Relaxed structures: CdZn7S7Se

In CdZn7S7Se, one Se atom in 4 was replaced by P, Br or Sb. All runs used one cell of 64 atoms, in which the atoms and the lattice relaxed.

P substituting for Se in CdZn7S7Se (P3m1), 1 in 4, spin-polarized, relaxed in r2SCAN:
{"group": "P3m1", "cell": {"a": 7.696, "c": 25.553}, "sites": [["Cd", "1c", "2/3", "1/3", 0.8818], ["Cd", "3d", 0.1579, 0.3158, 0.8827], ["P", "1a", 0, 0, 0.8321], ["S", "1a", 0, 0, 0.2234], ["S", "1a", 0, 0, 0.466], ["S", "1b", "1/3", "2/3", 0.1024], ["S", "1b", "1/3", "2/3", 0.587], ["S", "1c", "2/3", "1/3", 0.3449], ["S", "1c", "2/3", "1/3", 0.7083], ["S", "1c", "2/3", "1/3", 0.9807], ["S", "3d", 0, 0.5, 0.2235], ["S", "3d", 0, 0.5, 0.4659], ["S", "3d", 0.166, 0.332, 0.7081], ["S", "3d", 0.1666, 0.3333, 0.3449], ["S", "3d", 0.1668, 0.3336, 0.9813], ["S", "3d", 0.3334, 0.1667, 0.587], ["S", "3d", 0.3335, 0.1668, 0.1024], ["Se", "3d", 0.005, 0.5025, 0.8333], ["Zn", "1a", 0, 0, 0.1321], ["Zn", "1a", 0, 0, 0.3747], ["Zn", "1a", 0, 0, 0.7413], ["Zn", "1b", "1/3", "2/3", 0.011], ["Zn", "1b", "1/3", "2/3", 0.4958], ["Zn", "1c", "2/3", "1/3", 0.2534], ["Zn", "1c", "2/3", "1/3", 0.6168], ["Zn", "3d", 0, 0.5, 0.3747], ["Zn", "3d", 0.0001, 0.5001, 0.1322], ["Zn", "3d", 0.0012, 0.5006, 0.7369], ["Zn", "3d", 0.1666, 0.3332, 0.6169], ["Zn", "3d", 0.1666, 0.3333, 0.2534], ["Zn", "3d", 0.3334, 0.1667, 0.0111], ["Zn", "3d", 0.3334, 0.1667, 0.4958]]}

P substituting for Se in CdZn7S7Se (P3m1), 1 in 4, spin-polarized, relaxed in PBEsol:
{"group": "P3m1", "cell": {"a": 7.645, "c": 25.38}, "sites": [["Cd", "1c", "2/3", "1/3", 0.8814], ["Cd", "3d", 0.1571, 0.3141, 0.883], ["P", "1a", 0, 0, 0.8321], ["S", "1a", 0, 0, 0.2233], ["S", "1a", 0, 0, 0.466], ["S", "1b", "1/3", "2/3", 0.1022], ["S", "1b", "1/3", "2/3", 0.5871], ["S", "1c", "2/3", "1/3", 0.3449], ["S", "1c", "2/3", "1/3", 0.7085], ["S", "1c", "2/3", "1/3", 0.9802], ["S", "3d", 0, 0.5, 0.466], ["S", "3d", 0, 0.5, 0.2234], ["S", "3d", 0.1659, 0.3318, 0.7082], ["S", "3d", 0.1666, 0.3333, 0.3449], ["S", "3d", 0.1668, 0.3336, 0.9812], ["S", "3d", 0.3335, 0.1667, 0.5871], ["S", "3d", 0.3336, 0.1668, 0.1022], ["Se", "3d", 0.0064, 0.5032, 0.8335], ["Zn", "1a", 0, 0, 0.1318], ["Zn", "1a", 0, 0, 0.3747], ["Zn", "1a", 0, 0, 0.7413], ["Zn", "1b", "1/3", "2/3", 0.0107], ["Zn", "1b", "1/3", "2/3", 0.4958], ["Zn", "1c", "2/3", "1/3", 0.2533], ["Zn", "1c", "2/3", "1/3", 0.617], ["Zn", "3d", 0.0001, 0.5001, 0.132], ["Zn", "3d", 0.0012, 0.5006, 0.7372], ["Zn", "3d", 0.1666, 0.3332, 0.2533], ["Zn", "3d", 0.1666, 0.3332, 0.617], ["Zn", "3d", 0.3334, 0.1667, 0.4958], ["Zn", "3d", 0.3337, 0.1669, 0.0108], ["Zn", "3d", 0.5, 0, 0.3747]]}

Br substituting for Se in CdZn7S7Se (P3m1), 1 in 4, spin-polarized, relaxed in r2SCAN:
{"group": "P3m1", "cell": {"a": 7.68, "c": 25.804}, "sites": [["Br", "1a", 0, 0, 0.8119], ["Cd", "1c", "2/3", "1/3", 0.8832], ["Cd", "3d", 0.1544, 0.3087, 0.8866], ["S", "1a", 0, 0, 0.2243], ["S", "1a", 0, 0, 0.466], ["S", "1b", "1/3", "2/3", 0.1054], ["S", "1b", "1/3", "2/3", 0.5825], ["S", "1c", "2/3", "1/3", 0.3449], ["S", "1c", "2/3", "1/3", 0.7087], ["S", "1c", "2/3", "1/3", 0.982], ["S", "3d", 0, 0.5, 0.2249], ["S", "3d", 0.1665, 0.3329, 0.3452], ["S", "3d", 0.1672, 0.3343, 0.9851], ["S", "3d", 0.1717, 0.3434, 0.7042], ["S", "3d", 0.3343, 0.1671, 0.1045], ["S", "3d", 0.3345, 0.1672, 0.5861], ["S", "3d", 0.5007, 0.0014, 0.4649], ["Se", "3d", 0.0091, 0.5045, 0.8355], ["Zn", "1a", 0, 0, 0.1336], ["Zn", "1a", 0, 0, 0.3752], ["Zn", "1a", 0, 0, 0.7175], ["Zn", "1b", "1/3", "2/3", 0.0149], ["Zn", "1b", "1/3", "2/3", 0.4925], ["Zn", "1c", "2/3", "1/3", 0.2543], ["Zn", "1c", "2/3", "1/3", 0.6174], ["Zn", "3d", 0.1664, 0.3328, 0.2544], ["Zn", "3d", 0.1693, 0.3387, 0.6138], ["Zn", "3d", 0.334, 0.167, 0.4952], ["Zn", "3d", 0.3347, 0.1673, 0.0138], ["Zn", "3d", 0.5001, 0.0002, 0.1343], ["Zn", "3d", 0.5003, 0.0006, 0.3744], ["Zn", "3d", 0.5007, 0.0014, 0.7396]]}

Br substituting for Se in CdZn7S7Se (P3m1), 1 in 4, spin-polarized, relaxed in PBEsol:
{"group": "P3m1", "cell": {"a": 7.636, "c": 25.618}, "sites": [["Br", "1a", 0, 0, 0.8144], ["Cd", "1c", "2/3", "1/3", 0.8834], ["Cd", "3d", 0.1569, 0.3137, 0.8866], ["S", "1a", 0, 0, 0.2242], ["S", "1a", 0, 0, 0.466], ["S", "1b", "1/3", "2/3", 0.1052], ["S", "1b", "1/3", "2/3", 0.5829], ["S", "1c", "2/3", "1/3", 0.3449], ["S", "1c", "2/3", "1/3", 0.7086], ["S", "1c", "2/3", "1/3", 0.9818], ["S", "3d", 0, 0.5, 0.2248], ["S", "3d", 0.1665, 0.3329, 0.3452], ["S", "3d", 0.1669, 0.3338, 0.9846], ["S", "3d", 0.1715, 0.343, 0.7047], ["S", "3d", 0.3342, 0.1671, 0.1042], ["S", "3d", 0.3343, 0.1672, 0.5862], ["S", "3d", 0.5007, 0.0014, 0.465], ["Se", "3d", 0.0084, 0.5042, 0.8352], ["Zn", "1a", 0, 0, 0.1334], ["Zn", "1a", 0, 0, 0.3751], ["Zn", "1a", 0, 0, 0.7189], ["Zn", "1b", "1/3", "2/3", 0.0145], ["Zn", "1b", "1/3", "2/3", 0.4927], ["Zn", "1c", "2/3", "1/3", 0.2541], ["Zn", "1c", "2/3", "1/3", 0.6172], ["Zn", "3d", 0.1664, 0.3329, 0.2543], ["Zn", "3d", 0.169, 0.3381, 0.614], ["Zn", "3d", 0.3339, 0.167, 0.4952], ["Zn", "3d", 0.3349, 0.1674, 0.0135], ["Zn", "3d", 0.5001, 0.0002, 0.1341], ["Zn", "3d", 0.5003, 0.0006, 0.3744], ["Zn", "3d", 0.5008, 0.0016, 0.7393]]}

Sb substituting for Se in CdZn7S7Se (P3m1), 1 in 4, spin-polarized, relaxed in r2SCAN:
{"group": "P3m1", "cell": {"a": 7.71, "c": 25.715}, "sites": [["Cd", "1c", "2/3", "1/3", 0.8802], ["Cd", "3d", 0.1679, 0.3358, 0.8877], ["S", "1a", 0, 0, 0.2237], ["S", "1a", 0, 0, 0.4655], ["S", "1b", "1/3", "2/3", 0.1059], ["S", "1b", "1/3", "2/3", 0.5839], ["S", "1c", "2/3", "1/3", 0.3449], ["S", "1c", "2/3", "1/3", 0.7077], ["S", "1c", "2/3", "1/3", 0.9801], ["S", "3d", 0.1665, 0.333, 0.3449], ["S", "3d", 0.1682, 0.3364, 0.9851], ["S", "3d", 0.1686, 0.3372, 0.7047], ["S", "3d", 0.3342, 0.1671, 0.5857], ["S", "3d", 0.3345, 0.1672, 0.1036], ["S", "3d", 0.5002, 0.0004, 0.2245], ["S", "3d", 0.5003, 0.0006, 0.4649], ["Sb", "1a", 0, 0, 0.8301], ["Se", "3d", 0.0063, 0.5032, 0.8326], ["Zn", "1a", 0, 0, 0.1327], ["Zn", "1a", 0, 0, 0.3747], ["Zn", "1a", 0, 0, 0.7306], ["Zn", "1b", "1/3", "2/3", 0.0158], ["Zn", "1b", "1/3", "2/3", 0.4935], ["Zn", "1c", "2/3", "1/3", 0.2542], ["Zn", "1c", "2/3", "1/3", 0.6163], ["Zn", "3d", 0.0015, 0.5008, 0.7364], ["Zn", "3d", 0.1664, 0.3328, 0.2539], ["Zn", "3d", 0.1678, 0.3355, 0.6142], ["Zn", "3d", 0.3339, 0.1669, 0.4948], ["Zn", "3d", 0.3365, 0.1683, 0.0127], ["Zn", "3d", 0.5001, 0.0001, 0.3743], ["Zn", "3d", 0.5006, 0.0013, 0.1339]]}

Sb substituting for Se in CdZn7S7Se (P3m1), 1 in 4, spin-polarized, relaxed in PBEsol:
{"group": "P3m1", "cell": {"a": 7.656, "c": 25.553}, "sites": [["Cd", "1c", "2/3", "1/3", 0.8801], ["Cd", "3d", 0.1671, 0.3341, 0.8881], ["S", "1a", 0, 0, 0.2236], ["S", "1a", 0, 0, 0.4656], ["S", "1b", "1/3", "2/3", 0.1059], ["S", "1b", "1/3", "2/3", 0.5839], ["S", "1c", "2/3", "1/3", 0.3449], ["S", "1c", "2/3", "1/3", 0.7079], ["S", "1c", "2/3", "1/3", 0.9797], ["S", "3d", 0.1665, 0.3329, 0.3448], ["S", "3d", 0.1681, 0.3363, 0.9851], ["S", "3d", 0.1688, 0.3375, 0.7048], ["S", "3d", 0.3343, 0.1671, 0.5858], ["S", "3d", 0.3346, 0.1673, 0.1035], ["S", "3d", 0.5002, 0.0004, 0.2245], ["S", "3d", 0.5003, 0.0007, 0.4649], ["Sb", "1a", 0, 0, 0.8297], ["Se", "3d", 0.0074, 0.5037, 0.833], ["Zn", "1a", 0, 0, 0.1325], ["Zn", "1a", 0, 0, 0.3747], ["Zn", "1a", 0, 0, 0.73], ["Zn", "1b", "1/3", "2/3", 0.0157], ["Zn", "1b", "1/3", "2/3", 0.4934], ["Zn", "1c", "2/3", "1/3", 0.2541], ["Zn", "1c", "2/3", "1/3", 0.6165], ["Zn", "3d", 0.0013, 0.5007, 0.7367], ["Zn", "3d", 0.1664, 0.3327, 0.2538], ["Zn", "3d", 0.1678, 0.3357, 0.6142], ["Zn", "3d", 0.3339, 0.1669, 0.4949], ["Zn", "3d", 0.337, 0.1685, 0.0125], ["Zn", "3d", 0.5001, 0.0001, 0.3742], ["Zn", "3d", 0.5007, 0.0014, 0.1338]]}
